Relaxed structures: Sn2PtS6

Biaxial strain was applied to Sn2PtS6 in the (001) plane. Positive strain is tensile. Indices refer to the conventional cell of the ordered crystal (C2/m). The atoms and the rest of the lattice relaxed, so that the only stress is the imposed one.

Sn2PtS6 (C2/m), relaxed in HSE06+D3 (VASP):
{"group": "C2/m", "cell": {"a": 13.363, "b": 3.608, "c": 8.492, "beta": 105.23}, "sites": [["Pt", "2c", 0, 0, 0.5], ["S", "4i", 0.0238, 0.5, 0.3293], ["S", "4i", 0.1404, 0, 0.0325], ["S", "4i", 0.1804, 0, 0.629], ["Sn", "4i", 0.1661, 0.5, 0.8322]]}

Sn2PtS6 (C2/m), relaxed in rev-vdW-DF2 (Quantum ESPRESSO):
{"group": "C2/m", "cell": {"a": 12.921, "b": 3.655, "c": 8.383, "beta": 102.09}, "sites": [["Pt", "2c", 0, 0, 0.5], ["S", "4i", 0.0304, 0.5, 0.3265], ["S", "4i", 0.1355, 0, 0.0417], ["S", "4i", 0.1843, 0, 0.6264], ["Sn", "4i", 0.1641, 0.5, 0.8342]]}

Sn2PtS6 (C2/m), relaxed in optPBE-vdW (VASP):
{"group": "C2/m", "cell": {"a": 13.383, "b": 3.685, "c": 8.572, "beta": 103.85}, "sites": [["Pt", "2c", 0, 0, 0.5], ["S", "4i", 0.0268, 0.5, 0.3283], ["S", "4i", 0.1385, 0, 0.0369], ["S", "4i", 0.1817, 0, 0.6276], ["Sn", "4i", 0.1651, 0.5, 0.833]]}

Sn2PtS6 (C2/m), -0.5% biaxial strain in the (001) plane, relaxed in HSE06+D3 (VASP):
{"group": "C2/m", "cell": {"a": 13.291, "b": 3.59, "c": 8.521, "beta": 105.15}, "sites": [["Pt", "2c", 0, 0, 0.5], ["S", "4i", 0.0247, 0.5, 0.3297], ["S", "4i", 0.1397, 0, 0.0323], ["S", "4i", 0.181, 0, 0.6299], ["Sn", "4i", 0.1658, 0.5, 0.8324]]}

Sn2PtS6 (C2/m), -0.5% biaxial strain in the (001) plane, relaxed in rev-vdW-DF2 (Quantum ESPRESSO):
{"group": "C2/m", "cell": {"a": 12.86, "b": 3.637, "c": 8.417, "beta": 102.04}, "sites": [["Pt", "2c", 0, 0, 0.5], ["S", "4i", 0.0312, 0.5, 0.3268], ["S", "4i", 0.1349, 0, 0.0413], ["S", "4i", 0.1849, 0, 0.6272], ["Sn", "4i", 0.1639, 0.5, 0.8344]]}

Sn2PtS6 (C2/m), -0.5% biaxial strain in the (001) plane, relaxed in r2SCAN+D3(BJ) (VASP):
{"group": "C2/m", "cell": {"a": 13.048, "b": 3.606, "c": 8.455, "beta": 103.65}, "sites": [["Pt", "2c", 0, 0, 0.5], ["S", "4i", 0.0281, 0.5, 0.3276], ["S", "4i", 0.1374, 0, 0.0365], ["S", "4i", 0.1834, 0, 0.6293], ["Sn", "4i", 0.1648, 0.5, 0.8334]]}

Sn2PtS6 (C2/m), -0.5% biaxial strain in the (001) plane, relaxed in optPBE-vdW (VASP):
{"group": "C2/m", "cell": {"a": 13.32, "b": 3.667, "c": 8.609, "beta": 103.84}, "sites": [["Pt", "2c", 0, 0, 0.5], ["S", "4i", 0.0276, 0.5, 0.3288], ["S", "4i", 0.1378, 0, 0.0364], ["S", "4i", 0.1823, 0, 0.6285], ["Sn", "4i", 0.1649, 0.5, 0.8332]]}

Sn2PtS6 (C2/m), -1% biaxial strain in the (001) plane, relaxed in HSE06+D3 (VASP):
{"group": "C2/m", "cell": {"a": 13.225, "b": 3.572, "c": 8.56, "beta": 105.16}, "sites": [["Pt", "2c", 0, 0, 0.5], ["S", "4i", 0.0256, 0.5, 0.3303], ["S", "4i", 0.1389, 0, 0.0316], ["S", "4i", 0.1817, 0, 0.6309], ["Sn", "4i", 0.1656, 0.5, 0.8326]]}

Sn2PtS6 (C2/m), -1% biaxial strain in the (001) plane, relaxed in rev-vdW-DF2 (Quantum ESPRESSO):
{"group": "C2/m", "cell": {"a": 12.795, "b": 3.619, "c": 8.45, "beta": 101.99}, "sites": [["Pt", "2c", 0, 0, 0.5], ["S", "4i", 0.032, 0.5, 0.3272], ["S", "4i", 0.1343, 0, 0.041], ["S", "4i", 0.1856, 0, 0.6279], ["Sn", "4i", 0.1637, 0.5, 0.8345]]}

Sn2PtS6 (C2/m), -1% biaxial strain in the (001) plane, relaxed in r2SCAN+D3(BJ) (VASP):
{"group": "C2/m", "cell": {"a": 12.983, "b": 3.588, "c": 8.489, "beta": 103.62}, "sites": [["Pt", "2c", 0, 0, 0.5], ["S", "4i", 0.0289, 0.5, 0.328], ["S", "4i", 0.1368, 0, 0.0361], ["S", "4i", 0.184, 0, 0.6301], ["Sn", "4i", 0.1646, 0.5, 0.8336]]}

Sn2PtS6 (C2/m), -1% biaxial strain in the (001) plane, relaxed in optPBE-vdW (VASP):
{"group": "C2/m", "cell": {"a": 13.253, "b": 3.648, "c": 8.646, "beta": 103.83}, "sites": [["Pt", "2c", 0, 0, 0.5], ["S", "4i", 0.0285, 0.5, 0.3293], ["S", "4i", 0.1371, 0, 0.0359], ["S", "4i", 0.183, 0, 0.6295], ["Sn", "4i", 0.1647, 0.5, 0.8334]]}

Sn2PtS6 (C2/m), -1.5% biaxial strain in the (001) plane, relaxed in HSE06+D3 (VASP):
{"group": "C2/m", "cell": {"a": 13.159, "b": 3.554, "c": 8.593, "beta": 105.13}, "sites": [["Pt", "2c", 0, 0, 0.5], ["S", "4i", 0.0264, 0.5, 0.3307], ["S", "4i", 0.1382, 0, 0.0312], ["S", "4i", 0.1824, 0, 0.6317], ["Sn", "4i", 0.1655, 0.5, 0.8328]]}

Sn2PtS6 (C2/m), -1.5% biaxial strain in the (001) plane, relaxed in rev-vdW-DF2 (Quantum ESPRESSO):
{"group": "C2/m", "cell": {"a": 12.731, "b": 3.601, "c": 8.481, "beta": 101.91}, "sites": [["Pt", "2c", 0, 0, 0.5], ["S", "4i", 0.0328, 0.5, 0.3274], ["S", "4i", 0.1336, 0, 0.0408], ["S", "4i", 0.1862, 0, 0.6286], ["Sn", "4i", 0.1635, 0.5, 0.8347]]}

Sn2PtS6 (C2/m), -1.5% biaxial strain in the (001) plane, relaxed in r2SCAN+D3(BJ) (VASP):
{"group": "C2/m", "cell": {"a": 12.918, "b": 3.57, "c": 8.52, "beta": 103.56}, "sites": [["Pt", "2c", 0, 0, 0.5], ["S", "4i", 0.0298, 0.5, 0.3283], ["S", "4i", 0.1361, 0, 0.0358], ["S", "4i", 0.1847, 0, 0.6308], ["Sn", "4i", 0.1644, 0.5, 0.8338]]}

Sn2PtS6 (C2/m), -1.5% biaxial strain in the (001) plane, relaxed in optPBE-vdW (VASP):
{"group": "C2/m", "cell": {"a": 13.187, "b": 3.63, "c": 8.68, "beta": 103.8}, "sites": [["Pt", "2c", 0, 0, 0.5], ["S", "4i", 0.0293, 0.5, 0.3297], ["S", "4i", 0.1365, 0, 0.0355], ["S", "4i", 0.1837, 0, 0.6303], ["Sn", "4i", 0.1645, 0.5, 0.8335]]}

Sn2PtS6 (C2/m), -1.5% biaxial strain in the (001) plane, other dimensions held, relaxed in HSE06+D3 (VASP):
{"group": "C2/m", "cell": {"a": 13.157, "b": 3.554, "c": 8.489, "beta": 105.06}, "sites": [["Pt", "2c", 0, 0, 0.5], ["S", "4i", 0.0262, 0.5, 0.3287], ["S", "4i", 0.1383, 0, 0.0333], ["S", "4i", 0.1825, 0, 0.6298], ["Sn", "4i", 0.1656, 0.5, 0.8328]]}

Sn2PtS6 (C2/m), -1.5% biaxial strain in the (001) plane, other dimensions held, relaxed in rev-vdW-DF2 (Quantum ESPRESSO):
{"group": "C2/m", "cell": {"a": 12.731, "b": 3.601, "c": 8.378, "beta": 101.92}, "sites": [["Pt", "2c", 0, 0, 0.5], ["S", "4i", 0.0327, 0.5, 0.3256], ["S", "4i", 0.1336, 0, 0.0428], ["S", "4i", 0.1864, 0, 0.6271], ["Sn", "4i", 0.1636, 0.5, 0.8349]]}

Sn2PtS6 (C2/m), -1.5% biaxial strain in the (001) plane, other dimensions held, relaxed in r2SCAN+D3(BJ) (VASP):
{"group": "C2/m", "cell": {"a": 12.917, "b": 3.57, "c": 8.413, "beta": 103.51}, "sites": [["Pt", "2c", 0, 0, 0.5], ["S", "4i", 0.0296, 0.5, 0.3264], ["S", "4i", 0.1361, 0, 0.0379], ["S", "4i", 0.1848, 0, 0.6291], ["Sn", "4i", 0.1645, 0.5, 0.8338]]}

Sn2PtS6 (C2/m), -1.5% biaxial strain in the (001) plane, other dimensions held, relaxed in optPBE-vdW (VASP):
{"group": "C2/m", "cell": {"a": 13.186, "b": 3.63, "c": 8.564, "beta": 103.66}, "sites": [["Pt", "2c", 0, 0, 0.5], ["S", "4i", 0.029, 0.5, 0.3275], ["S", "4i", 0.1366, 0, 0.0378], ["S", "4i", 0.1838, 0, 0.6283], ["Sn", "4i", 0.1646, 0.5, 0.8336]]}
